Orthorhombic ZrMnSi2 from first principles

ZrMnSi2 was built from TiMnSi2 (Pmn21; itself made from TiSi by substitution) by replacing Ti by Zr.

PBEsol: plane-wave DFT (GPAW), gave the structure
PET-OMat-S: machine-learned potential, relaxed for itself
r2SCAN: meta-GGA DFT (VASP), at the PBEsol geometry

Computing times, on virtual CPUs of a shared server
Method | k-points | One run
PBEsol (GPAW) | 10×7×8 | 3 min on 8 CPUs
r2SCAN (VASP) | 10×7×8 | not given
PET-OMat-S | n/a | under 1 s on 1 CPU
One run is the wall time to compute the 8-atom cell from scratch, at fixed geometry with those k-points, plus any analysis of its bands, orbitals and charges, which differs between methods.

The density of states is a broadened average over interpolated bands, and can be 20% or more from the value at the Fermi level itself. The formation energy's elemental references include antiferromagnetic fcc Mn. The spins were started parallel, and another order may lie lower.

The crystal is orthorhombic (Pmn21). Its primitive cell in extended XYZ format, in Å:
8
Lattice="3.8302 0 0 0 5.9893 0 0 0 4.9806" pbc="T T T"
Si 0 1.524 4.231
Si 1.915 2.07 0.751
Si 1.915 4.465 1.74
Si 0 3.92 3.241
Zr 0 0.446 1.792
Zr 1.915 5.544 4.283
Mn 1.915 2.53 3.188
Mn 0 3.46 0.697

Property | PBEsol | PET-OMat-S | r2SCAN
Formation energy (eV/atom) | −0.637 | −0.572 | n/a
Spin moment per atom (μB) | 0.25 | n/a | 0.54
Volume per atom (Å³) | 14.28 | 14.72 | n/a
Bulk modulus (GPa) | n/a | 137 | n/a
Density of states at E_F (states/eV per atom) | 0.42 | n/a | 0.56

It has no band gap in PBEsol, and the states at the Fermi level are mainly Mn d.

At 0 K, PET-OMat-S finds no imaginary vibration in a supercell of 64 atoms.